Relaxed structures: ScCl3

In a sheet of ScCl3, every Sc atom was replaced by Ti, Ga, La or Lu. Each began in the structure of ScCl3, and the atoms and the in-plane lattice relaxed within its symmetry.

A sheet of LaCl3, relaxed in PBEsol (VASP):
8
Lattice="7.442 -0.0141 0 -3.7088 6.452 0 0 0 16.166" pbc="T T F"
Cl 3.309 0.71 6.537
Cl -1.028 3.224 6.537
Cl 3.319 5.723 6.537
La 5.584 1.064 8.083
La -1.85 5.374 8.083
Cl 0.415 0.715 9.629
Cl 4.761 3.213 9.629
Cl 0.424 5.728 9.629

A sheet of LuCl3, relaxed in PBEsol (VASP) (doubtful):
8
Lattice="6.6363 -0.0126 0 -3.3072 5.7534 0 0 0 15.9701" pbc="T T F"
Cl 2.88 0.756 6.526
Cl -0.774 2.875 6.526
Cl 2.888 4.98 6.526
Lu 4.979 0.948 7.985
Lu -1.65 4.792 7.985
Cl 0.441 0.761 9.444
Cl 4.103 2.866 9.444
Cl 0.449 4.985 9.444

A sheet of GaCl3, held on the lattice of ScCl3, relaxed in PBEsol (VASP):
8
Lattice="6.3548 -0.012 0 -3.167 5.5094 0 0 0 15.8009" pbc="T T F"
Cl 2.781 0.683 6.56
Cl -0.788 2.753 6.56
Cl 2.789 4.81 6.56
Ga 4.768 0.908 7.9
Ga -1.58 4.589 7.9
Cl 0.399 0.688 9.241
Cl 3.976 2.744 9.241
Cl 0.407 4.814 9.241
